Relaxed structures: Ba2ZrSnO6

In Ba2ZrSnO6, every Sn atom was replaced by Ge or Hf. Each began in the structure of Ba2ZrSnO6, and the atoms and the lattice relaxed within its symmetry.

Ba2ZrSnO6 (P4/mmm), relaxed in HSE06 (our DFT code):
{"group": "P4/mmm", "cell": {"a": 4.168, "c": 8.272}, "sites": [["Ba", "2g", 0, 0, 0.246], ["O", "2e", 0, 0.5, 0.5], ["O", "2f", 0, 0.5, 0], ["O", "2h", 0.5, 0.5, 0.2468], ["Sn", "1c", 0.5, 0.5, 0], ["Zr", "1d", 0.5, 0.5, 0.5]]}

Ba2ZrSnO6 (P4/mmm), relaxed in AM05 (VASP):
{"group": "P4/mmm", "cell": {"a": 4.17, "c": 8.268}, "sites": [["Ba", "2g", 0, 0, 0.2468], ["O", "2e", 0, 0.5, 0.5], ["O", "2f", 0, 0.5, 0], ["O", "2h", 0.5, 0.5, 0.2477], ["Sn", "1c", 0.5, 0.5, 0], ["Zr", "1d", 0.5, 0.5, 0.5]]}

Ba2ZrGeO6 (P4/mmm), unstable to distortion according to a learned potential, relaxed in PBEsol (our DFT code):
{"group": "P4/mmm", "cell": {"a": 4.099, "c": 7.928}, "sites": [["Ba", "2g", 0, 0, 0.2363], ["Ge", "1c", 0.5, 0.5, 0], ["O", "2e", 0, 0.5, 0.5], ["O", "2f", 0, 0.5, 0], ["O", "2h", 0.5, 0.5, 0.2329], ["Zr", "1d", 0.5, 0.5, 0.5]]}

Ba2ZrGeO6 (P4/mmm), unstable to distortion according to a learned potential, relaxed in r2SCAN (our DFT code):
{"group": "P4/mmm", "cell": {"a": 4.117, "c": 7.962}, "sites": [["Ba", "2g", 0, 0, 0.2356], ["Ge", "1c", 0.5, 0.5, 0], ["O", "2e", 0, 0.5, 0.5], ["O", "2f", 0, 0.5, 0], ["O", "2h", 0.5, 0.5, 0.2312], ["Zr", "1d", 0.5, 0.5, 0.5]]}

Ba2ZrGeO6 (P4/mmm), unstable to distortion according to a learned potential, relaxed in AM05 (VASP):
{"group": "P4/mmm", "cell": {"a": 4.105, "c": 7.93}, "sites": [["Ba", "2g", 0, 0, 0.236], ["Ge", "1c", 0.5, 0.5, 0], ["O", "2e", 0, 0.5, 0.5], ["O", "2f", 0, 0.5, 0], ["O", "2h", 0.5, 0.5, 0.2325], ["Zr", "1d", 0.5, 0.5, 0.5]]}

Ba2ZrHfO6 (P4/mmm), relaxed in HSE06 (our DFT code):
{"group": "P4/mmm", "cell": {"a": 4.183, "c": 8.368}, "sites": [["Ba", "2g", 0, 0, 0.2496], ["Hf", "1c", 0.5, 0.5, 0], ["O", "2e", 0, 0.5, 0.5], ["O", "2f", 0, 0.5, 0], ["O", "2h", 0.5, 0.5, 0.2492], ["Zr", "1d", 0.5, 0.5, 0.5]]}

Ba2ZrHfO6 (P4/mmm), relaxed in AM05 (VASP):
{"group": "P4/mmm", "cell": {"a": 4.168, "c": 8.338}, "sites": [["Ba", "2g", 0, 0, 0.2488], ["Hf", "1c", 0.5, 0.5, 0], ["O", "2e", 0, 0.5, 0.5], ["O", "2f", 0, 0.5, 0], ["O", "2h", 0.5, 0.5, 0.2482], ["Zr", "1d", 0.5, 0.5, 0.5]]}

Ba2ZrGeO6 (P4/mmm), held on the lattice of Ba2ZrSnO6, relaxed in HSE06 (our DFT code):
{"group": "P4/mmm", "cell": {"a": 4.168, "c": 8.272}, "sites": [["Ba", "2g", 0, 0, 0.2311], ["Ge", "1c", 0.5, 0.5, 0], ["O", "2e", 0, 0.5, 0.5], ["O", "2f", 0, 0.5, 0], ["O", "2h", 0.5, 0.5, 0.229], ["Zr", "1d", 0.5, 0.5, 0.5]]}

Ba2ZrGeO6 (P4/mmm), held on the lattice of Ba2ZrSnO6, relaxed in PBEsol (our DFT code):
{"group": "P4/mmm", "cell": {"a": 4.163, "c": 8.256}, "sites": [["Ba", "2g", 0, 0, 0.233], ["Ge", "1c", 0.5, 0.5, 0], ["O", "2e", 0, 0.5, 0.5], ["O", "2f", 0, 0.5, 0], ["O", "2h", 0.5, 0.5, 0.2315], ["Zr", "1d", 0.5, 0.5, 0.5]]}

Ba2ZrGeO6 (P4/mmm), held on the lattice of Ba2ZrSnO6, relaxed in r2SCAN (our DFT code):
{"group": "P4/mmm", "cell": {"a": 4.18, "c": 8.295}, "sites": [["Ba", "2g", 0, 0, 0.232], ["Ge", "1c", 0.5, 0.5, 0], ["O", "2e", 0, 0.5, 0.5], ["O", "2f", 0, 0.5, 0], ["O", "2h", 0.5, 0.5, 0.2293], ["Zr", "1d", 0.5, 0.5, 0.5]]}

Ba2ZrGeO6 (P4/mmm), held on the lattice of Ba2ZrSnO6, relaxed in AM05 (VASP):
{"group": "P4/mmm", "cell": {"a": 4.17, "c": 8.268}, "sites": [["Ba", "2g", 0, 0, 0.2324], ["Ge", "1c", 0.5, 0.5, 0], ["O", "2e", 0, 0.5, 0.5], ["O", "2f", 0, 0.5, 0], ["O", "2h", 0.5, 0.5, 0.231], ["Zr", "1d", 0.5, 0.5, 0.5]]}
